Relaxed structures from a DFT study of P on Pb's site in Pb2ZrTiO6 (R3m)

They can include metastable forms and reference structures, such as a clean host or a free molecule. Learned potentials proposed many of the starting structures, and made any amorphous part.

A periodic cell (O78PPb25Ti13Zr13, charge -1), relaxed in r2SCAN:
130
Lattice="11.4679 -3.3105 4.7477 8.6009 1.6552 -9.4954 2.867 8.2762 9.4954" pbc="T T T"
O 10.118 2.69 -6.921
Ti 8.693 1.682 -5.999
O 7.119 0.764 -5.427
O 12.858 0.839 -5.328
O 15.748 0.786 -5.259
O 8.268 3.285 -5.165
O 9.887 0.852 -4.917
Pb 11.544 3.304 -4.886
Zr 17.26 -0.057 -3.939
Zr 8.587 4.932 -3.862
Zr 11.546 0.001 -3.827
O 18.996 -1.08 -3.186
O 13.071 -0.94 -2.878
O 17.323 1.653 -2.865
O 5.833 1.763 -2.892
O 15.819 -0.929 -2.816
O 11.573 1.725 -2.774
O 10.119 4.101 -2.821
O 12.852 4.147 -2.803
O 6.998 4.243 -2.807
Pb 11.42 6.459 -2.516
Pb 8.62 1.596 -2.391
Pb 14.376 1.702 -2.42
Ti 14.328 -1.649 -1.475
Ti 5.72 3.276 -1.497
Ti 11.484 3.294 -1.486
Ti 17.199 3.305 -1.51
O 9.902 7.159 -0.702
O 3.018 -0.052 -0.574
O 8.671 -0.014 -0.566
O 4.312 2.438 -0.584
O 15.826 2.408 -0.553
O 18.686 2.551 -0.599
O 17.193 4.953 -0.597
O 12.978 7.321 -0.645
O 14.33 -0.02 -0.547
O 7.172 2.472 -0.544
O 10.083 2.453 -0.524
O 12.966 2.524 -0.541
O 11.507 4.958 -0.522
Pb 5.551 0.034 -0.064
Pb 17.156 0.015 -0.051
Pb 14.191 5.036 -0.072
Pb 8.643 5.06 -0.066
Pb 11.43 0.004 -0.032
P 11.511 9.653 0.642
Zr 11.428 6.854 0.744
Zr 2.514 1.409 0.892
Zr 8.572 1.689 0.905
Zr 14.312 1.686 0.911
O 10.079 0.687 1.846
O 4.347 0.832 1.813
O 2.947 3.318 1.783
O 20.055 3.421 1.778
O 10.035 5.842 1.846
O 12.921 5.805 1.817
O 11.477 -1.588 1.877
O 7.098 0.745 1.927
O 15.792 0.716 1.9
O 12.805 0.762 1.877
O 8.726 3.421 1.907
O 14.363 3.44 1.916
O 18.693 5.688 1.852
O 7.294 5.756 1.872
O 15.645 5.849 1.896
O 11.922 8.594 1.929
Pb 5.357 3.06 2.119
Pb 8.731 -1.602 2.24
Pb 11.413 3.691 2.185
Pb 14.33 -1.623 2.324
Pb 17.278 3.233 2.301
Pb 14.54 8.069 2.278
Pb 8.441 8.212 2.309
Ti 11.456 0.035 3.231
Ti 20.069 4.967 3.202
Ti 5.775 -0.057 3.251
Ti 8.545 4.926 3.254
Ti 14.377 4.932 3.256
O 9.976 -0.808 4.111
O 18.614 4.058 4.139
O 12.942 -0.752 4.189
O 5.665 1.606 4.167
O 11.417 1.619 4.206
O 17.099 1.629 4.22
O 4.271 4.049 4.165
O 10.089 4.212 4.168
O 12.897 4.202 4.187
O 15.782 4.219 4.231
O 8.539 6.61 4.177
O 19.958 6.556 4.175
O 14.291 6.659 4.172
O 7.258 4.096 4.256
Pb 14.323 1.431 4.685
Pb 8.658 1.622 4.692
Pb 17.312 6.506 4.714
Pb 5.823 6.639 4.692
Pb 11.587 6.585 4.715
Zr 17.164 3.234 5.639
Zr 5.747 3.279 5.575
Zr 11.486 3.304 5.576
Zr 8.672 8.268 5.598
O 7.226 2.293 6.602
O 12.921 2.306 6.641
O 9.931 2.44 6.577
O 5.842 5.038 6.576
O 11.52 5.03 6.643
O 17.314 5.019 6.626
O 4.468 7.379 6.603
O 7.167 7.363 6.61
O 10.221 7.425 6.609
O 15.651 2.419 6.674
O 12.959 7.277 6.696
Pb 8.574 4.977 7.017
Pb 11.463 0.111 7.054
Pb 14.29 5.035 7.076
Ti 5.743 6.589 7.94
Ti 14.329 1.654 7.988
Ti 11.487 6.603 8.013
O 12.924 0.67 8.9
O 15.767 5.742 8.911
O 7.201 5.768 8.896
O 10.062 5.769 8.926
O 14.273 3.227 8.978
O 12.913 5.752 8.98
O 18.617 5.755 8.965
Pb 11.464 3.297 9.419
Zr 8.62 4.944 10.333
Zr 14.357 4.924 10.428
O 12.8 4.079 11.396
O 8.533 6.707 11.37

A periodic cell (O78PPb25Ti13Zr13, charge +3), relaxed in r2SCAN:
130
Lattice="11.4679 -3.3105 4.7477 8.6009 1.6552 -9.4954 2.867 8.2762 9.4954" pbc="T T T"
P 8.116 1.677 -8.52
Ti 8.569 1.624 -5.89
O 15.778 0.632 -5.36
O 10.067 0.73 -5.412
O 12.921 0.879 -5.248
O 8.863 3.276 -5.208
O 7.242 0.896 -4.999
Pb 11.581 3.278 -4.795
Zr 11.502 -0.044 -3.87
Zr 17.172 0.124 -3.932
Zr 8.585 4.89 -3.854
O 15.833 -1.067 -2.993
O 11.322 1.751 -2.898
O 7.089 3.972 -2.874
O 12.878 3.978 -2.88
O 13.049 -0.799 -2.811
O 5.5 1.732 -2.792
O 17.099 1.692 -2.809
O 10.174 4.259 -2.775
O 18.856 -0.786 -2.651
Pb 14.308 1.648 -2.461
Pb 11.568 6.577 -2.498
Pb 8.672 1.532 -2.401
Ti 14.308 -1.684 -1.492
Ti 5.739 3.233 -1.5
Ti 11.454 3.3 -1.515
Ti 17.21 3.316 -1.443
O 3.114 0.033 -0.66
O 9.998 7.154 -0.671
O 14.504 -0.016 -0.562
O 7.124 2.409 -0.554
O 12.881 2.361 -0.643
O 18.603 2.356 -0.559
O 8.7 -0.03 -0.523
O 10.032 2.505 -0.534
O 15.759 2.556 -0.517
O 11.649 4.902 -0.486
O 17.333 4.931 -0.464
O 12.919 7.463 -0.534
O 4.28 2.614 -0.429
Pb 5.671 -0.118 -0.082
Pb 11.411 0.03 -0.064
Pb 8.552 4.967 -0.051
Pb 14.378 5.047 -0.06
Pb 17.038 -0.006 -0.041
Zr 2.851 1.63 0.74
Zr 14.267 1.682 0.846
Zr 11.444 6.549 0.784
O 0.917 0.615 0.938
Zr 8.563 1.7 0.885
Zr 17.348 6.545 0.963
O 11.176 8.58 1.7
O 12.752 0.821 1.808
O 11.423 -1.552 1.926
O 7.133 0.641 1.886
O 4.305 0.809 1.918
O 10.081 0.786 1.878
O 15.859 0.917 1.908
O 2.676 3.289 1.937
O 8.513 3.411 1.918
O 19.765 3.375 1.916
O 14.234 3.453 1.872
O 9.995 5.707 1.903
O 7.276 5.845 1.895
O 15.7 5.768 1.892
O 13.011 5.925 1.921
Pb 14.265 -1.735 2.207
Pb 8.606 -1.398 2.154
Pb 17.054 3.093 2.212
O 18.841 6.015 2.205
Pb 14.494 8.046 2.212
Pb 8.274 8.125 2.181
Pb 5.692 3.265 2.309
Pb 11.469 3.303 2.287
Ti 20.09 4.729 3.1
Ti 5.689 -0.027 3.227
Ti 11.471 0.007 3.239
Ti 8.596 4.978 3.271
Ti 14.326 4.953 3.253
O 13.022 -0.646 4.075
O 11.547 1.723 4.146
O 17.342 1.684 4.148
O 9.996 -0.587 4.247
O 5.808 1.61 4.18
O 4.249 4.033 4.203
O 9.974 4.081 4.229
O 15.753 4.091 4.17
O 7.119 4.19 4.191
O 12.852 4.251 4.2
O 8.665 6.612 4.22
O 14.45 6.618 4.201
O 18.753 4.372 4.399
Pb 14.252 1.518 4.631
O 21.444 6.641 4.592
Pb 8.69 1.749 4.674
Pb 11.442 6.548 4.749
Pb 17.224 6.518 4.652
Pb 5.711 6.558 4.713
Zr 17.131 3.249 5.586
Zr 5.793 3.272 5.644
Zr 11.489 3.324 5.614
Zr 8.552 8.231 5.667
O 10.049 2.283 6.639
O 15.711 2.279 6.636
O 7.126 7.219 6.618
O 12.818 7.38 6.629
O 4.456 7.461 6.635
O 12.98 2.431 6.653
O 7.343 2.496 6.672
O 5.646 5.014 6.654
O 11.422 5.049 6.674
O 17.124 5.003 6.676
O 10.091 7.407 6.725
Pb 11.467 0.221 7.026
Pb 14.371 4.936 7.112
Pb 8.568 5.027 7.107
Ti 14.356 1.605 7.989
Ti 5.724 6.601 8.027
Ti 11.472 6.596 8.021
O 14.382 3.296 8.912
O 18.617 5.733 8.945
O 12.814 0.985 8.995
O 7.169 5.734 8.961
O 12.889 5.707 8.959
O 10.045 5.838 9.028
O 15.757 5.84 8.973
Pb 11.68 3.266 9.291
Zr 14.325 4.963 10.459
O 12.864 3.856 11.318
O 8.462 6.706 11.369

A periodic cell (O78PPb25Ti13Zr13, charge +2, atomic moments summing to 0.6 μB), relaxed in r2SCAN:
130
Lattice="11.4679 -3.3105 4.7477 8.6009 1.6552 -9.4954 2.867 8.2762 9.4954" pbc="T T T"
P 8.602 1.662 -8.526
O 9.813 2.354 -7.845
Ti 8.607 1.654 -5.93
O 7.165 0.823 -5.286
O 10.03 0.805 -5.265
O 12.907 0.818 -5.322
O 15.753 0.844 -5.318
O 8.611 3.307 -5.264
Pb 11.548 3.385 -4.766
Zr 17.103 0.057 -3.976
Zr 11.518 -0.008 -3.855
Zr 8.615 4.995 -3.851
O 18.862 -0.945 -3.106
O 13.024 -0.892 -2.856
O 15.741 -0.9 -2.855
O 17.225 1.717 -2.855
O 5.715 1.769 -2.87
O 11.496 1.754 -2.867
O 7.074 4.116 -2.869
O 10.137 4.107 -2.861
O 12.84 4.085 -2.876
Pb 11.488 6.717 -2.472
Pb 8.601 1.648 -2.394
Pb 14.332 1.686 -2.43
Ti 14.336 -1.634 -1.481
Ti 5.764 3.334 -1.53
Ti 11.462 3.287 -1.523
Ti 17.2 3.31 -1.495
O 2.922 0.023 -0.596
O 8.6 0.016 -0.564
O 14.374 0.006 -0.551
O 4.309 2.518 -0.56
O 7.177 2.496 -0.585
O 10.04 2.474 -0.576
O 12.913 2.477 -0.585
O 15.78 2.483 -0.564
O 18.649 2.503 -0.563
O 17.194 4.975 -0.58
O 10.016 7.39 -0.591
O 12.927 7.39 -0.59
O 11.487 4.938 -0.539
Pb 5.754 -0.042 -0.065
Pb 8.567 4.999 -0.056
Pb 14.358 5.006 -0.06
Pb 11.459 0.039 -0.03
Pb 17.118 0.053 -0.024
Zr 2.96 1.712 0.768
Zr 11.464 6.512 0.776
Zr 8.587 1.674 0.889
Zr 14.323 1.693 0.888
O 11.463 8.541 1.643
O 11.461 -1.529 1.876
O 4.341 0.778 1.888
O 7.058 0.789 1.871
O 10.12 0.817 1.868
O 12.803 0.818 1.869
O 15.849 0.799 1.876
O 2.824 3.366 1.897
O 8.599 3.442 1.868
O 20.035 3.422 1.883
O 14.312 3.458 1.873
O 18.722 5.739 1.873
O 7.259 5.803 1.873
O 9.954 5.801 1.896
O 12.976 5.822 1.903
O 15.664 5.816 1.876
Pb 8.667 -1.668 2.279
Pb 14.297 -1.655 2.273
Pb 5.746 3.317 2.32
Pb 11.458 3.251 2.299
Pb 17.272 3.332 2.302
Pb 8.357 8.142 2.264
Pb 14.563 8.121 2.261
Ti 5.705 0.029 3.224
Ti 8.611 4.97 3.249
Ti 14.324 4.964 3.249
Ti 11.467 -0.021 3.259
Ti 20.101 4.986 3.265
O 20.021 6.642 4.149
O 9.988 -0.758 4.153
O 12.938 -0.76 4.16
O 5.702 1.663 4.167
O 11.468 1.674 4.174
O 17.23 1.665 4.175
O 4.288 4.126 4.193
O 7.158 4.132 4.154
O 10.024 4.143 4.194
O 12.902 4.148 4.193
O 15.772 4.155 4.173
O 18.63 4.155 4.191
O 8.572 6.623 4.186
O 14.364 6.626 4.19
Pb 8.653 1.662 4.694
Pb 14.275 1.652 4.689
Pb 5.74 6.617 4.718
Pb 11.484 6.592 4.742
Pb 17.227 6.559 4.695
Zr 5.768 3.316 5.635
Zr 17.148 3.287 5.601
Zr 11.466 3.352 5.614
Zr 8.58 8.278 5.644
O 7.284 2.418 6.615
O 9.996 2.373 6.619
O 12.938 2.374 6.626
O 15.65 2.407 6.621
O 17.249 5.043 6.632
O 5.77 5.062 6.618
O 11.478 5.079 6.638
O 4.391 7.38 6.615
O 7.086 7.385 6.63
O 10.128 7.412 6.625
O 12.848 7.387 6.634
Pb 11.483 0.277 7.016
Pb 8.546 5.021 7.056
Pb 14.341 5.015 7.09
Ti 14.352 1.669 8.008
Ti 5.71 6.649 8.014
Ti 11.479 6.635 8.001
O 12.891 0.853 8.942
O 14.336 3.32 8.929
O 7.17 5.8 8.924
O 10.03 5.829 8.933
O 12.901 5.799 8.944
O 15.767 5.803 8.937
O 18.625 5.777 8.938
Pb 11.483 3.314 9.461
Zr 8.642 4.953 10.348
Zr 14.339 4.983 10.398
O 12.818 4.075 11.364
O 8.545 6.719 11.36

A periodic cell (O36PPb11Ti6Zr6, charge +1), relaxed in r2SCAN:
60
Lattice="5.7339 -6.621 -4.7477 -2.867 8.2762 -4.7477 5.7339 6.621 4.7477" pbc="T T T"
O 4.282 2.363 -7.427
Ti 2.941 1.71 -6.347
Pb 0.229 3.522 -5.309
O 4.249 5.759 -5.312
O 5.685 -1.716 -5.24
O 2.737 3.25 -5.219
O 1.347 5.703 -5.229
O 7.043 5.662 -5.227
O 4.116 0.76 -5.104
Pb 2.857 -1.353 -4.986
Pb 5.903 3.456 -4.97
Zr 8.635 5.104 -3.951
Zr 5.741 0.014 -3.916
Zr 2.939 4.972 -3.92
O 7.082 3.966 -2.859
O 4.222 -0.972 -2.827
O 7.201 -0.931 -2.845
O 1.34 4.038 -2.808
O 4.335 3.989 -2.836
O 2.727 6.667 -2.827
O 1.438 8.995 -2.816
O 4.186 8.979 -2.805
O 5.659 1.641 -2.727
Pb 3.165 1.757 -2.683
Pb 5.9 -3.14 -2.556
Pb 8.384 1.899 -2.649
O 8.443 6.561 -2.598
Pb 0.254 6.86 -2.638
O 7.065 8.946 -2.638
Pb 5.962 6.778 -2.535
Ti -0.031 3.591 -1.719
Ti 2.896 -1.587 -1.54
Ti 8.646 -1.602 -1.508
Ti 5.73 3.343 -1.493
Ti 2.92 8.303 -1.463
P -0.025 1.118 -0.779
O 2.959 -0.068 -0.509
O 8.458 -0.104 -0.468
O 1.155 2.21 -0.461
O 10.219 2.178 -0.455
O 4.221 2.525 -0.53
O 7.166 2.459 -0.526
O 5.684 4.916 -0.489
O 1.359 7.449 -0.541
O 4.295 12.346 -0.52
O 4.186 7.398 -0.398
O 7.1 7.377 -0.409
O 2.759 9.856 -0.449
Pb 5.797 -0.01 -0.099
Pb 2.957 4.998 -0.052
Zr 2.882 1.618 0.839
Zr 5.731 6.601 0.84
Zr 8.589 1.609 0.858
O 2.686 3.334 1.875
O 4.214 5.573 1.905
O 7.194 5.585 1.897
O 8.536 3.211 2.049
O 4.231 10.571 1.996
Pb 5.914 3.49 2.203
O 5.689 8.095 2.355

A periodic cell (O36PPb11Ti6Zr6, charge +1), relaxed in r2SCAN:
60
Lattice="5.7339 -6.621 -4.7477 -2.867 8.2762 -4.7477 5.7339 6.621 4.7477" pbc="T T T"
O 4.227 2.038 -8.119
Ti 2.759 1.593 -6.254
O 3.121 3.423 -5.392
O 5.764 -1.539 -5.337
O 4.479 1.084 -5.322
O 4.192 6.033 -5.265
O 1.301 5.948 -5.158
O 7.016 5.853 -5.117
O 1.614 0.967 -4.984
Pb 5.547 3.351 -4.977
O -1.549 6.486 -4.879
P -1.871 8.093 -4.874
Zr 2.795 5.027 -3.971
Zr 5.667 0.092 -3.916
Zr 8.509 5.035 -3.905
O 7.15 -0.96 -2.932
O -1.247 4.215 -2.936
O 4.485 4.18 -2.902
O 4.217 9.125 -2.938
O 4.202 -0.85 -2.8
O 1.497 4.064 -2.784
O 1.466 9.09 -2.759
O 5.856 1.734 -2.695
Pb 2.583 1.835 -2.662
O 7.281 4.024 -2.7
O 2.986 6.717 -2.735
O 7.213 9.015 -2.671
Pb 5.952 -3.139 -2.565
Pb -0.113 6.511 -2.558
Pb 8.44 1.725 -2.537
Pb 5.506 6.589 -2.513
O 8.596 6.525 -2.439
Ti 2.957 -1.668 -1.728
Ti 8.683 -1.602 -1.487
Ti -0.035 3.335 -1.481
Ti 5.697 3.345 -1.545
Ti 2.837 8.335 -1.517
O 2.511 0.186 -0.71
O 8.443 0.117 -0.616
O 5.814 5.102 -0.608
O 3.083 10.085 -0.591
O 4.315 2.617 -0.454
O 9.967 2.679 -0.511
Pb 8.354 4.939 -0.458
O 4.424 7.614 -0.519
O 1.421 2.73 -0.406
O 7.112 2.659 -0.358
O 1.62 7.53 -0.367
Pb 5.964 0.003 -0.162
Pb 2.622 5.107 -0.234
Pb 5.592 9.813 -0.146
Zr 8.789 1.604 0.849
Zr 2.972 1.795 0.833
Zr 5.665 6.587 0.962
O 7.164 5.591 1.896
O 4.118 5.685 1.879
Pb 5.992 3.134 1.953
O 5.819 8.39 1.97
O 2.655 3.241 2.163
O 8.461 3.285 2.176

A periodic cell (O78PPb25Ti13Zr13, charge -1), relaxed in r2SCAN:
130
Lattice="11.4679 -3.3105 4.7477 8.6009 1.6552 -9.4954 2.867 8.2762 9.4954" pbc="T T T"
O 9.88 2.237 -7.857
Ti 8.473 1.609 -6.143
O 10.138 0.948 -5.33
O 8.859 3.397 -5.349
O 13.011 0.822 -5.233
O 7.237 1.056 -4.926
Pb 11.336 3.21 -4.828
Zr 17.349 -0.078 -3.859
Zr 11.458 -0.003 -3.865
Zr 8.581 4.934 -3.868
O 15.656 -0.751 -2.903
O 11.511 1.801 -2.894
O 17.235 1.76 -2.902
O 7.041 4.084 -2.863
O 10.119 4.114 -2.859
O 12.979 -0.839 -2.814
O 5.692 1.755 -2.796
O 12.826 4.248 -2.76
O 18.655 -0.76 -2.547
Pb 14.399 1.445 -2.485
Pb 11.468 6.441 -2.489
Pb 8.559 1.553 -2.438
Ti 14.321 -1.701 -1.474
Ti 5.77 3.321 -1.501
Ti 11.491 3.29 -1.486
Ti 17.18 3.272 -1.497
O 12.99 7.117 -0.764
O 14.358 -0.001 -0.555
O 10.041 2.446 -0.564
O 18.658 2.448 -0.6
O 17.22 4.931 -0.551
O 8.536 -0.016 -0.524
O 4.321 2.385 -0.513
O 15.804 2.436 -0.541
O 7.143 2.452 -0.548
O 12.89 2.486 -0.532
O 11.363 4.926 -0.509
O 9.961 7.38 -0.531
O 2.469 -0.225 -0.381
Pb 17.104 -0.099 -0.061
Pb 8.849 5.088 -0.084
Pb 14.287 5.054 -0.091
Pb 11.477 -0.035 -0.006
Pb 5.838 0.084 -0.036
P 12.437 9.515 0.334
Zr 11.567 6.968 0.834
Zr 8.667 1.714 0.886
Zr 14.33 1.722 0.874
Zr 2.926 1.777 0.866
O 12.914 5.779 1.844
O 11.51 -1.576 1.909
O 4.341 0.746 1.894
O 10.091 0.705 1.893
O 12.84 0.727 1.856
O 15.741 0.692 1.94
O 7.072 0.867 1.857
O 8.612 3.444 1.909
O 14.3 3.427 1.919
O 19.976 3.38 1.893
O 18.657 5.68 1.895
O 7.298 5.85 1.924
O 10.006 5.766 1.853
O 15.643 5.801 1.89
O 2.841 3.357 2.02
Pb 14.301 -1.419 2.236
Pb 11.543 3.711 2.173
Pb 8.661 -1.551 2.325
Pb 5.86 3.301 2.301
Pb 17.353 3.361 2.297
Pb 8.597 8.127 2.278
Pb 14.374 8.268 2.277
O 11.084 8.26 2.362
Ti 8.636 4.983 3.239
Ti 5.752 -0.013 3.255
Ti 11.503 0.034 3.292
Ti 14.393 5.006 3.253
Ti 20.099 5.013 3.25
O 7.204 4.167 4.148
O 10.035 -0.764 4.22
O 7.236 -0.743 4.174
O 13.001 -0.707 4.191
O 5.751 1.704 4.158
O 11.467 1.651 4.217
O 17.153 1.653 4.188
O 15.746 4.15 4.209
O 12.915 4.169 4.168
O 18.613 4.151 4.177
O 4.355 4.296 4.246
O 10.089 4.257 4.21
O 14.305 6.647 4.197
O 19.98 6.626 4.207
O 8.68 6.702 4.193
Pb 14.371 1.82 4.648
Pb 5.567 6.486 4.563
Pb 8.652 1.543 4.697
Pb 11.409 6.614 4.708
Pb 17.285 6.674 4.724
Zr 5.747 3.23 5.607
Zr 11.483 3.308 5.59
Zr 17.235 3.315 5.616
Zr 8.543 8.266 5.698
O 5.971 5.061 6.528
O 7.289 2.441 6.639
O 15.721 2.424 6.615
O 9.976 2.474 6.639
O 13.047 2.478 6.604
O 11.542 5.064 6.649
O 17.223 5.091 6.643
O 4.366 7.205 6.556
O 10.091 7.387 6.679
O 12.795 7.487 6.673
O 7.041 7.551 6.811
Pb 8.643 4.809 7.041
Pb 11.404 -0.028 7.064
Pb 14.267 4.964 7.088
Ti 5.794 6.488 7.819
Ti 14.311 1.666 8.003
Ti 11.464 6.601 8.026
O 14.379 3.378 8.887
O 7.169 5.74 8.929
O 18.704 5.875 8.942
O 12.898 0.965 8.988
O 10.073 5.736 8.96
O 12.94 5.822 8.958
O 15.811 5.805 9.003
Pb 11.431 3.276 9.463
Zr 8.604 4.994 10.373
Zr 14.34 4.936 10.464
O 12.752 4.071 11.37
O 8.682 6.731 11.397

A periodic cell (O36PPb11Ti6Zr6, charge -1), relaxed in r2SCAN:
60
Lattice="5.7339 -6.621 -4.7477 -2.867 8.2762 -4.7477 5.7339 6.621 4.7477" pbc="T T T"
P 2.922 1.308 -8.863
O 4.029 2.173 -7.953
O 1.367 2.719 -7.034
Ti 2.744 1.712 -6.045
O 4.332 0.762 -5.466
O 5.808 -1.644 -5.353
O 1.442 5.714 -5.416
O 7.03 5.74 -5.33
O 4.25 5.87 -5.339
O 3.18 3.301 -5.193
O 1.537 0.938 -4.948
Pb 5.801 3.462 -4.851
Zr 8.647 5.158 -4.058
Zr 5.699 0.051 -3.958
Zr 2.82 4.986 -3.955
O 4.188 -0.909 -2.97
O 7.123 -0.937 -2.906
O 5.609 1.79 -2.901
O 1.337 4.087 -2.907
O 7.103 4.159 -2.905
O 4.413 4.269 -2.853
O 2.899 6.763 -2.914
O 4.238 9.187 -2.938
O 8.141 6.943 -2.832
O 1.438 9.068 -2.813
Pb 5.832 -3.111 -2.54
Pb 2.901 1.603 -2.495
Pb 8.664 1.8 -2.537
Pb 5.526 6.441 -2.496
Pb 0.015 6.536 -2.487
Ti 2.865 -1.645 -1.599
Ti 8.634 -1.629 -1.568
Ti 0.048 3.285 -1.591
Ti 5.764 3.325 -1.562
Ti 2.845 8.296 -1.518
O 4.456 12.083 -0.772
O 2.972 -0.028 -0.642
O 8.444 0.027 -0.615
O 1.432 2.503 -0.638
O 4.269 2.533 -0.563
O 7.121 2.511 -0.615
O 9.946 2.64 -0.617
O 5.756 5.018 -0.553
O 4.33 7.485 -0.609
O 1.49 7.428 -0.549
O 2.878 9.911 -0.516
Pb 5.625 9.928 -0.254
Pb 8.643 4.801 -0.216
Pb 5.944 0.045 -0.117
Pb 2.769 4.903 -0.092
Zr 8.926 1.504 0.826
Zr 2.892 1.602 0.78
Zr 5.703 6.6 0.925
O 8.529 3.399 1.656
O 2.687 3.329 1.845
O 4.085 5.76 1.835
O 5.495 8.416 1.898
O 4.317 10.994 1.911
Pb 6.088 3.15 2.011
O 7.167 5.73 1.975

A periodic cell (O78PPb25Ti13Zr13, charge -1), relaxed in r2SCAN:
130
Lattice="11.4679 -3.3105 4.7477 8.6009 1.6552 -9.4954 2.867 8.2762 9.4954" pbc="T T T"
O 9.787 2.479 -7.849
Ti 8.538 1.579 -6.129
O 12.999 0.794 -5.277
O 15.777 0.764 -5.298
O 10.252 0.998 -5.332
O 8.769 3.33 -5.319
O 7.449 0.774 -4.891
Pb 11.37 3.246 -4.79
Zr 17.6 -0.074 -3.936
Zr 11.531 -0.008 -3.856
Zr 8.591 4.935 -3.892
O 15.767 -0.792 -2.915
O 17.239 1.686 -2.939
O 10.163 4.153 -2.888
O 13.033 -0.858 -2.795
O 5.598 1.71 -2.767
O 11.42 1.764 -2.841
O 7.138 3.999 -2.811
O 12.84 4.107 -2.796
Pb 14.703 1.416 -2.566
Pb 8.697 1.65 -2.469
O 18.465 -1.139 -2.388
Pb 11.502 6.452 -2.442
Ti 14.32 -1.683 -1.485
Ti 5.767 3.34 -1.533
Ti 11.53 3.275 -1.474
Ti 17.223 3.346 -1.496
O 15.819 2.408 -0.601
O 18.638 2.423 -0.57
O 4.128 2.629 -0.584
O 9.96 2.577 -0.602
O 11.492 4.964 -0.554
O 3.053 0.008 -0.534
O 8.709 -0.019 -0.546
O 14.46 -0.013 -0.547
O 7.06 2.405 -0.499
O 17.256 4.916 -0.513
O 9.999 7.355 -0.548
O 13.002 7.377 -0.498
O 12.821 2.462 -0.418
Pb 11.372 -0.144 -0.182
Pb 5.796 -0.064 -0.05
Pb 17.117 0.009 -0.116
Pb 8.724 5.061 -0.072
Pb 14.249 5.037 -0.046
Zr 8.599 1.732 0.845
Zr 3.02 1.692 0.867
Zr 14.334 1.674 0.863
Zr 17.197 6.602 0.882
Zr 11.485 6.821 0.88
O 11.415 -1.507 1.796
O 15.912 0.808 1.848
O 10.281 0.94 1.75
O 10.035 5.664 1.844
O 12.93 5.675 1.844
O 7.211 0.673 1.898
O 4.421 0.811 1.926
O 2.853 3.413 1.919
O 8.565 3.394 1.939
O 14.386 3.404 1.894
O 20.019 3.382 1.876
O 7.293 5.746 1.883
O 18.688 5.705 1.911
O 15.641 5.788 1.888
O 13.044 0.617 2.055
Pb 8.542 -1.602 2.242
Pb 14.374 -1.567 2.233
Pb 11.49 3.622 2.195
O 11.538 8.268 2.207
Pb 17.25 3.327 2.307
Pb 5.836 3.454 2.33
Pb 8.486 8.398 2.26
Pb 14.367 8.279 2.353
Ti 11.413 0.165 3.068
Ti 20.116 4.975 3.243
Ti 5.806 0.004 3.276
Ti 8.63 5.018 3.264
Ti 14.374 4.973 3.256
O 9.863 -0.608 3.939
O 11.534 1.617 4.229
O 5.865 1.655 4.188
O 17.201 1.665 4.179
O 15.766 4.135 4.214
O 18.658 4.117 4.178
O 4.359 4.162 4.205
O 7.187 4.22 4.215
O 10.075 4.179 4.206
O 12.927 4.153 4.175
O 20.012 6.597 4.211
O 8.695 6.661 4.176
O 14.272 6.658 4.164
O 12.582 -1.096 4.345
Pb 8.636 1.602 4.678
Pb 14.423 1.748 4.69
Pb 5.697 6.521 4.739
Pb 11.477 6.643 4.697
Pb 17.441 6.78 4.689
P 11.636 -2.261 5.087
Zr 11.48 3.307 5.598
Zr 17.254 3.353 5.628
Zr 5.752 3.243 5.658
Zr 8.609 8.279 5.667
O 7.323 2.429 6.642
O 10.034 2.355 6.645
O 15.777 2.41 6.634
O 13.086 2.549 6.639
O 5.748 5.019 6.638
O 7.128 7.291 6.624
O 12.793 7.491 6.601
O 11.597 5.049 6.659
O 17.352 5.079 6.682
O 10.051 7.279 6.745
O 4.437 7.402 6.68
Pb 11.446 0.072 6.997
Pb 8.5 5.085 7.027
Pb 14.219 4.85 7.067
Ti 14.359 1.637 8.02
Ti 11.461 6.595 7.993
Ti 5.714 6.69 8.036
O 14.428 3.35 8.945
O 7.228 5.777 8.906
O 13.003 5.829 8.912
O 18.788 5.863 8.925
O 12.95 0.932 9.006
O 10.103 5.774 9.004
O 15.871 5.819 9.032
Pb 11.456 3.263 9.476
Zr 14.352 4.943 10.455
O 12.792 4.059 11.367
O 8.605 6.713 11.371

A periodic cell (O36PPb11Ti6Zr6, charge +3), relaxed in HSE06:
60
Lattice="5.7339 -6.621 -4.7477 -2.867 8.2762 -4.7477 5.7339 6.621 4.7477" pbc="T T T"
O 1.702 2.558 -7.363
Ti 2.76 1.622 -5.831
O 7.103 5.466 -5.457
O 4.264 0.768 -5.359
O 1.517 5.85 -5.362
O 5.887 -1.575 -5.349
O 4.333 -3.862 -5.179
O 3.021 3.246 -5.099
O 4.416 5.98 -5.075
Pb 5.818 3.243 -4.866
Pb 2.929 -1.618 -4.834
Zr 8.544 4.992 -4.051
Zr 2.861 4.977 -3.948
O -1.978 8.877 -3.935
Zr 5.861 0.022 -3.849
P 8.092 8.328 -3.771
O 8.278 6.943 -3.06
O 4.277 -0.978 -3.01
O 1.228 4.233 -2.954
O 7.094 4.012 -2.899
O 4.314 8.938 -2.919
O 5.529 1.754 -2.812
O 2.719 6.72 -2.796
O 1.41 9.176 -2.815
O 7.208 -0.853 -2.652
Pb 5.485 -3.064 -2.63
Pb 8.724 2.022 -2.566
O 4.308 4.266 -2.631
Pb 2.961 1.544 -2.546
Pb 0.139 6.434 -2.499
Pb 5.457 6.477 -2.479
Ti 8.533 -2.001 -1.736
Ti 2.753 -1.67 -1.5
Ti 0.045 3.301 -1.484
Ti 5.733 3.337 -1.49
Ti 2.88 8.234 -1.486
O 3.145 0.016 -0.685
O 1.588 2.675 -0.718
O 7.201 2.376 -0.562
O 5.836 4.906 -0.495
O 4.245 7.333 -0.544
O 1.44 7.603 -0.472
O 3.009 9.885 -0.515
O 4.311 2.59 -0.389
Pb 2.908 4.837 -0.372
O 4.407 12.427 -0.424
O 7.169 7.447 -0.275
Pb 5.669 -0.12 -0.148
O 9.882 0.067 -0.092
Pb 5.622 9.942 -0.009
Zr 2.829 1.554 0.671
Zr 8.535 1.742 0.829
Zr 5.645 6.538 1.033
O 4.179 5.439 1.851
O 5.566 8.385 1.922
O 4.234 10.751 1.909
O 2.523 3.175 1.976
O 8.613 3.341 1.952
O 7.26 5.737 1.969
Pb 5.574 3.153 2.104
